Relaxed structures: Pt10GeSi4

The amount of Cu in Pt10GeSi4 was varied, by putting it in place of one Pt atom (next to 1 Ge, 6 Pt and 3 Si) in cells of 30 and 15 atoms. In each cell the atoms and the lattice relaxed.

Pt10GeSi4 (C2/m), relaxed in PBEsol (our DFT code):
{"group": "C2/m", "cell": {"a": 20.583, "b": 5.571, "c": 4.091, "beta": 97.09}, "sites": [["Ge", "2a", 0, 0, 0], ["Pt", "4h", 0, 0.2555, 0.5], ["Pt", "8j", 0.1037, 0.2522, 0.1237], ["Pt", "8j", 0.2009, 0.2499, 0.7091], ["Si", "4i", 0.0998, 0.5, 0.6229], ["Si", "4i", 0.2009, 0, 0.2093]]}

Pt10GeSi4 (C2/m), relaxed in BEEF-vdW (VASP):
{"group": "C2/m", "cell": {"a": 20.886, "b": 5.656, "c": 4.157, "beta": 97.07}, "sites": [["Ge", "2a", 0, 0, 0], ["Pt", "4h", 0, 0.2563, 0.5], ["Pt", "8j", 0.104, 0.2526, 0.1231], ["Pt", "8j", 0.201, 0.2498, 0.7087], ["Si", "4i", 0.1, 0.5, 0.6221], ["Si", "4i", 0.201, 0, 0.209]]}

Pt10GeSi4 (C2/m), relaxed in HSE06 (our DFT code):
{"group": "C2/m", "cell": {"a": 20.607, "b": 5.576, "c": 4.094, "beta": 97.07}, "sites": [["Ge", "2a", 0, 0, 0], ["Pt", "4h", 0, 0.2555, 0.5], ["Pt", "8j", 0.1042, 0.2523, 0.1274], ["Pt", "8j", 0.2011, 0.25, 0.711], ["Si", "4i", 0.0996, 0.5, 0.6264], ["Si", "4i", 0.2009, 0, 0.2111]]}

Cu substituting for Pt (next to 1 Ge, 6 Pt and 3 Si) in Pt10GeSi4 (C2/m), 5% Cu, relaxed in r2SCAN (our DFT code):
30
Lattice="0.4838 5.5547 -4.0876 0.4977 -5.5591 -4.0918 -10.304 2.7912 -0.1015" pbc="T T T"
Ge 0.961 -0.037 -8.133
Si -5.285 2.785 -7.402
Pt -3.303 1.382 -7.044
Pt -9.548 1.362 -6.185
Pt -9.569 4.205 -6.205
Si -7.54 0 -5.715
Si -7.59 5.571 -5.717
Pt -5.502 -1.383 -5.357
Pt -5.525 1.396 -5.351
Pt -5.547 4.171 -5.36
Si -3.526 0.012 -4.998
Cu -1.626 4.157 -4.668
Pt -1.585 -4.221 -4.62
Pt -1.583 -1.394 -4.613
Pt -1.587 1.496 -4.611
Ge 0.461 0.018 -4.045
Pt -7.742 -1.371 -3.674
Pt -7.756 1.388 -3.673
Pt -7.737 4.184 -3.66
Pt -7.744 6.94 -3.665
Si -5.758 2.798 -3.316
Pt -3.784 1.4 -2.955
Pt -3.719 4.172 -2.981
Pt -3.768 -1.385 -2.92
Si -1.748 -2.802 -2.609
Si -1.727 2.769 -2.53
Pt -10.042 4.195 -2.093
Pt 0.184 -1.425 -2.003
Pt -6.038 1.406 -1.284
Si -4.071 0.014 -0.918

Cu substituting for Pt (next to 1 Ge, 6 Pt and 3 Si) in Pt10GeSi4 (C2/m), 5% Cu, relaxed in PBEsol (our DFT code):
30
Lattice="0.4786 5.5324 -4.0751 0.4937 -5.5378 -4.0804 -10.2693 2.7814 -0.1082" pbc="T T T"
Ge 0.937 -0.05 -8.102
Si -5.275 2.773 -7.387
Pt -3.299 1.377 -7.031
Pt -9.509 1.359 -6.156
Pt -9.542 4.187 -6.193
Si -7.512 -0.001 -5.7
Si -7.571 5.548 -5.703
Pt -5.535 4.154 -5.352
Pt -5.486 -1.379 -5.346
Pt -5.51 1.391 -5.339
Si -3.518 0.012 -4.989
Cu -1.629 4.139 -4.664
Pt -1.582 -4.202 -4.614
Pt -1.579 -1.387 -4.603
Pt -1.586 1.487 -4.604
Ge 0.452 0.026 -4.025
Pt -7.723 -1.368 -3.669
Pt -7.734 1.384 -3.665
Pt -7.714 4.168 -3.653
Pt -7.724 6.913 -3.658
Si -5.739 2.787 -3.311
Pt -3.708 4.156 -2.975
Pt -3.76 -1.379 -2.922
Pt -3.77 1.395 -2.949
Si -1.743 -2.79 -2.607
Si -1.712 2.766 -2.534
Pt -10.003 4.179 -2.081
Pt 0.184 -1.419 -1.996
Pt -6.02 1.399 -1.286
Si -4.056 0.011 -0.921

Cu substituting for Pt (next to 1 Ge, 6 Pt and 3 Si) in Pt10GeSi4 (C2/m), 5% Cu, relaxed in BEEF-vdW (VASP):
30
Lattice="0.4862 5.6192 -4.1392 0.5022 -5.6241 -4.1437 -10.4269 2.8255 -0.1086" pbc="T T T"
Ge 0.981 -0.033 -8.244
Si -5.349 2.819 -7.499
Pt -3.348 1.398 -7.129
Pt -9.674 1.375 -6.283
Pt -9.688 4.258 -6.296
Si -7.634 0.002 -5.794
Si -7.683 5.638 -5.796
Pt -5.567 -1.397 -5.429
Pt -5.594 1.413 -5.422
Pt -5.617 4.221 -5.431
Si -3.574 0.013 -5.058
Pt -1.609 -4.272 -4.676
Pt -1.61 -1.413 -4.67
Pt -1.611 1.515 -4.667
Cu -1.644 4.206 -4.713
Ge 0.469 0.014 -4.105
Pt -7.827 -1.382 -3.728
Pt -7.846 1.404 -3.726
Pt -7.828 4.236 -3.714
Pt -7.833 7.02 -3.716
Si -5.828 2.832 -3.361
Pt -3.813 -1.4 -2.95
Pt -3.834 1.415 -2.991
Pt -3.766 4.222 -3.018
Si -1.774 -2.838 -2.643
Si -1.759 2.796 -2.555
Pt -10.167 4.249 -2.135
Pt 0.181 -1.446 -2.036
Pt -6.111 1.425 -1.304
Si -4.127 0.018 -0.927

Cu substituting for Pt (next to 1 Ge, 6 Pt and 3 Si) in Pt10GeSi4 (C2/m), 5% Cu, relaxed in HSE06 (our DFT code):
30
Lattice="0.4865 5.5462 -4.0798 0.4998 -5.547 -4.0792 -10.2754 2.7855 -0.0929" pbc="T T T"
Ge 0.964 -0.028 -8.083
Si -5.262 2.785 -7.378
Pt -3.295 1.383 -7.048
Pt -9.525 4.2 -6.152
Pt -9.501 1.363 -6.128
Si -7.513 0 -5.673
Si -7.565 5.565 -5.674
Pt -5.486 -1.378 -5.339
Pt -5.503 1.396 -5.333
Pt -5.522 4.165 -5.337
Si -3.515 0.012 -5.005
Cu -1.624 4.149 -4.68
Pt -1.583 -4.214 -4.627
Pt -1.588 -1.393 -4.627
Pt -1.596 1.493 -4.629
Ge 0.436 0.024 -4.008
Pt -7.706 -1.364 -3.631
Pt -7.728 1.389 -3.642
Pt -7.712 4.177 -3.631
Pt -7.713 6.93 -3.629
Si -5.742 2.794 -3.303
Pt -3.778 1.398 -2.965
Pt -3.715 4.164 -2.993
Pt -3.761 -1.382 -2.932
Si -1.719 -2.803 -2.634
Si -1.702 2.753 -2.539
Pt 0.2 -1.419 -1.974
Pt -9.997 4.186 -2.05
Pt -6.024 1.406 -1.277
Si -4.065 0.021 -0.937

Cu substituting for Pt (next to 1 Ge, 6 Pt and 3 Si) in Pt10GeSi4 (C2/m), 10% Cu, relaxed in r2SCAN (our DFT code):
15
Lattice="-0.4875 0.0038 4.0776 0.0147 -5.5573 -0.0032 10.2656 2.7515 0.1084" pbc="T T T"
Ge 10.209 2.738 0.196
Pt 2.074 -4.168 0.525
Pt 2.052 -1.405 0.522
Si 4.043 0.007 0.866
Pt 6.011 -1.402 1.217
Pt 6.099 1.376 1.231
Si 8.068 -0.048 1.607
Pt -0.213 -4.151 2.116
Pt 9.979 1.323 2.24
Si 1.765 -2.782 2.561
Pt 3.807 -4.174 2.905
Pt 3.776 -1.389 2.899
Si 5.759 -2.776 3.253
Pt 7.712 -1.37 3.647
Cu 7.674 1.36 3.603

Cu substituting for Pt (next to 1 Ge, 6 Pt and 3 Si) in Pt10GeSi4 (C2/m), 10% Cu, relaxed in PBEsol (our DFT code):
15
Lattice="-0.4827 0.0058 4.0665 0.0152 -5.5356 -0.0059 10.2226 2.7397 0.1166" pbc="T T T"
Ge 10.152 -2.813 0.222
Pt 2.061 -4.155 0.528
Pt 2.039 -1.398 0.528
Si 4.025 0.006 0.865
Pt 5.988 -1.396 1.209
Pt 6.073 1.371 1.221
Si 8.055 -0.039 1.588
Pt -0.2 -4.136 2.13
Pt 9.955 1.318 2.273
Si 1.767 -2.772 2.561
Pt 3.793 -4.159 2.894
Pt 3.763 -1.383 2.893
Si 5.74 -2.767 3.237
Pt 7.677 -1.358 3.625
Cu 7.637 1.354 3.577

Cu substituting for Pt (next to 1 Ge, 6 Pt and 3 Si) in Pt10GeSi4 (C2/m), 10% Cu, relaxed in BEEF-vdW (VASP):
15
Lattice="-0.4931 0.0045 4.1269 0.0181 -5.6291 -0.0037 10.3894 2.7811 0.1109" pbc="T T T"
Ge 10.342 2.766 0.19
Pt 2.109 -4.22 0.53
Pt 2.085 -1.426 0.529
Si 4.096 0.008 0.879
Pt 6.08 -1.424 1.236
Pt 6.175 1.392 1.254
Si 8.161 -0.061 1.629
Pt -0.214 -4.202 2.133
Pt 10.094 1.327 2.255
Si 1.787 -2.818 2.59
Pt 3.856 -4.228 2.941
Pt 3.823 -1.406 2.936
Si 5.825 -2.811 3.297
Pt 7.804 -1.392 3.694
Cu 7.766 1.372 3.654

Cu substituting for Pt (next to 1 Ge, 6 Pt and 3 Si) in Pt10GeSi4 (C2/m), 10% Cu, relaxed in HSE06 (our DFT code):
15
Lattice="-0.4827 0.0018 4.0747 0.0131 -5.5435 -0.0007 10.239 2.7476 0.1159" pbc="T T T"
Ge 10.184 -2.801 0.241
Pt 2.074 -4.154 0.548
Pt 2.05 -1.397 0.539
Si 4.034 0.01 0.866
Pt 5.99 -1.399 1.199
Pt 6.078 1.37 1.211
Si 8.073 -0.065 1.587
Pt -0.196 -4.143 2.155
Pt 9.972 1.323 2.284
Si 1.765 -2.775 2.581
Pt 3.796 -4.163 2.907
Pt 3.764 -1.381 2.896
Si 5.73 -2.764 3.231
Pt 7.679 -1.372 3.625
Cu 7.644 1.354 3.575
